Relaxed structures: Ga2SbBi

In Ga2SbBi, every Ga atom was replaced by Al, In or Tl. Each began in the structure of Ga2SbBi, and the atoms and the lattice relaxed within its symmetry.

Ga2SbBi (I-42d), relaxed in LDA (GPAW):
{"group": "I-42d", "cell": {"a": 6.15, "c": 12.29}, "sites": [["Bi", "4a", 0, 0, 0], ["Ga", "8d", 0.2401, 0.75, 0.625], ["Sb", "4b", 0, 0, 0.5]]}

Al2SbBi (I-42d), relaxed in LDA (GPAW):
{"group": "I-42d", "cell": {"a": 6.193, "c": 12.377}, "sites": [["Al", "8d", 0.2408, 0.75, 0.625], ["Bi", "4a", 0, 0, 0], ["Sb", "4b", 0, 0, 0.5]]}

In2SbBi (I-42d), relaxed in LDA (GPAW):
{"group": "I-42d", "cell": {"a": 6.529, "c": 13.048}, "sites": [["Bi", "4a", 0, 0, 0], ["In", "8d", 0.2408, 0.75, 0.625], ["Sb", "4b", 0, 0, 0.5]]}

Tl2SbBi (I-42d), relaxed in LDA (GPAW):
{"group": "I-42d", "cell": {"a": 6.653, "c": 13.289}, "sites": [["Bi", "4a", 0, 0, 0], ["Sb", "4b", 0, 0, 0.5], ["Tl", "8d", 0.2405, 0.75, 0.625]]}

Al2SbBi (I-42d), held on the lattice of Ga2SbBi, relaxed in r2SCAN (VASP):
{"group": "I-42d", "cell": {"a": 6.242, "c": 12.471}, "sites": [["Al", "8d", 0.2416, 0.75, 0.625], ["Bi", "4a", 0, 0, 0], ["Sb", "4b", 0, 0, 0.5]]}

Al2SbBi (I-42d), held on the lattice of Ga2SbBi, relaxed in PBEsol (VASP):
{"group": "I-42d", "cell": {"a": 6.22, "c": 12.434}, "sites": [["Al", "8d", 0.2414, 0.75, 0.625], ["Bi", "4a", 0, 0, 0], ["Sb", "4b", 0, 0, 0.5]]}

Al2SbBi (I-42d), held on the lattice of Ga2SbBi, relaxed in LDA (GPAW):
{"group": "I-42d", "cell": {"a": 6.15, "c": 12.293}, "sites": [["Al", "8d", 0.2408, 0.75, 0.625], ["Bi", "4a", 0, 0, 0], ["Sb", "4b", 0, 0, 0.5]]}
